Relaxed structures: ScTaAu8

In ScTaAu8, every Sc atom was replaced by Zr or Nb. Each began in the structure of ScTaAu8, and the atoms and the lattice relaxed within its symmetry.

ScTaAu8 (P4/m), relaxed in PBEsol (GPAW):
{"group": "P4/m", "cell": {"a": 6.516, "c": 4.054}, "sites": [["Au", "4j", 0.2065, 0.6038, 0], ["Au", "4k", 0.1062, 0.2977, 0.5], ["Sc", "1a", 0, 0, 0], ["Ta", "1d", 0.5, 0.5, 0.5]]}

ZrTaAu8 (P4/m), relaxed in PBEsol (GPAW):
{"group": "P4/m", "cell": {"a": 6.452, "c": 4.178}, "sites": [["Au", "4j", 0.2056, 0.6004, 0], ["Au", "4k", 0.1079, 0.2975, 0.5], ["Ta", "1d", 0.5, 0.5, 0.5], ["Zr", "1a", 0, 0, 0]]}

TaNbAu8 (P4/m), relaxed in PBEsol (GPAW):
{"group": "P4/m", "cell": {"a": 6.399, "c": 4.181}, "sites": [["Au", "4j", 0.2043, 0.6026, 0], ["Au", "4k", 0.1067, 0.2954, 0.5], ["Nb", "1a", 0, 0, 0], ["Ta", "1d", 0.5, 0.5, 0.5]]}
